Relaxed structures: TiSnPtSe6

In TiSnPtSe6, every Sn atom was replaced by Zr or Hf. Each began in the structure of TiSnPtSe6, and the atoms and the lattice relaxed within its symmetry.

TiZrPtSe6 (P312), unstable to distortion according to a learned potential, relaxed in rVV10 (our DFT code):
{"group": "P312", "cell": {"a": 6.339, "c": 6.237}, "sites": [["Pt", "1c", "1/3", "2/3", 0], ["Se", "6l", 0.0143, 0.332, 0.2521], ["Ti", "1a", 0, 0, 0], ["Zr", "1e", "2/3", "1/3", 0]]}

TiZrPtSe6 (P312), unstable to distortion according to a learned potential, relaxed in LDA (GPAW):
{"group": "P312", "cell": {"a": 6.1, "c": 6.077}, "sites": [["Pt", "1c", "1/3", "2/3", 0], ["Se", "6l", 0.0156, 0.3326, 0.2562], ["Ti", "1a", 0, 0, 0], ["Zr", "1e", "2/3", "1/3", 0]]}

TiZrPtSe6 (P312), unstable to distortion according to a learned potential, relaxed in vdW-DF2 (VASP):
{"group": "P312", "cell": {"a": 6.521, "c": 6.48}, "sites": [["Pt", "1c", "1/3", "2/3", 0], ["Se", "6l", 0.0131, 0.3315, 0.242], ["Ti", "1a", 0, 0, 0], ["Zr", "1e", "2/3", "1/3", 0]]}

TiZrPtSe6 (P312), unstable to distortion according to a learned potential, relaxed in optB88-vdW (CP2K):
{"group": "P312", "cell": {"a": 6.307, "c": 6.341}, "sites": [["Pt", "1c", "1/3", "2/3", 0], ["Se", "6l", 0.0147, 0.3322, 0.2477], ["Ti", "1a", 0, 0, 0], ["Zr", "1e", "2/3", "1/3", 0]]}

TiHfPtSe6 (P312), relaxed in rVV10 (our DFT code):
{"group": "P312", "cell": {"a": 6.331, "c": 6.23}, "sites": [["Hf", "1e", "2/3", "1/3", 0], ["Pt", "1c", "1/3", "2/3", 0], ["Se", "6l", 0.0119, 0.3326, 0.2514], ["Ti", "1a", 0, 0, 0]]}

TiHfPtSe6 (P312), relaxed in LDA (GPAW):
{"group": "P312", "cell": {"a": 6.093, "c": 6.079}, "sites": [["Hf", "1e", "2/3", "1/3", 0], ["Pt", "1c", "1/3", "2/3", 0], ["Se", "6l", 0.0132, 0.3332, 0.2551], ["Ti", "1a", 0, 0, 0]]}

TiHfPtSe6 (P312), relaxed in vdW-DF2 (VASP):
{"group": "P312", "cell": {"a": 6.508, "c": 6.473}, "sites": [["Hf", "1e", "2/3", "1/3", 0], ["Pt", "1c", "1/3", "2/3", 0], ["Se", "6l", 0.0103, 0.3321, 0.2413], ["Ti", "1a", 0, 0, 0]]}

TiHfPtSe6 (P312), relaxed in optB88-vdW (CP2K):
{"group": "P312", "cell": {"a": 6.295, "c": 6.329}, "sites": [["Hf", "1e", "2/3", "1/3", 0], ["Pt", "1c", "1/3", "2/3", 0], ["Se", "6l", 0.0113, 0.333, 0.2468], ["Ti", "1a", 0, 0, 0]]}
